Relaxed structures: Fe3Co3Pt2Ni2

In Fe3Co3Pt2Ni2, every Fe atom was replaced by Mn, Ru or Pd. Each began in the structure of Fe3Co3Pt2Ni2, and the atoms and the lattice relaxed within its symmetry.

Mn3Co3Pt2Ni2 (P4mm), spin-polarized, relaxed in PBEsol (VASP):
{"group": "P4mm", "cell": {"a": 2.799, "c": 15.029}, "sites": [["Co", "1b", 0.5, 0.5, 0.5065], ["Co", "1b", 0.5, 0.5, 0.6938], ["Co", "1b", 0.5, 0.5, 0.8762], ["Mn", "1a", 0, 0, 0.4126], ["Mn", "1a", 0, 0, 0.6003], ["Mn", "1a", 0, 0, 0.7875], ["Ni", "1b", 0.5, 0.5, 0.1003], ["Ni", "1b", 0.5, 0.5, 0.3238], ["Pt", "1a", 0, 0, 0.2099], ["Pt", "1a", 0, 0, 0.9891]]}

Pd3Co3Pt2Ni2 (P4mm), held on the lattice of Fe3Co3Pt2Ni2, spin-polarized, relaxed in PBEsol (VASP):
{"group": "P4mm", "cell": {"a": 2.778, "c": 15.182}, "sites": [["Co", "1b", 0.5, 0.5, 0.4978], ["Co", "1b", 0.5, 0.5, 0.6983], ["Co", "1b", 0.5, 0.5, 0.9001], ["Ni", "1b", 0.5, 0.5, 0.1028], ["Ni", "1b", 0.5, 0.5, 0.3012], ["Pd", "1a", 0, 0, 0.4], ["Pd", "1a", 0, 0, 0.5987], ["Pd", "1a", 0, 0, 0.7978], ["Pt", "1a", 0, 0, 0.0009], ["Pt", "1a", 0, 0, 0.2025]]}
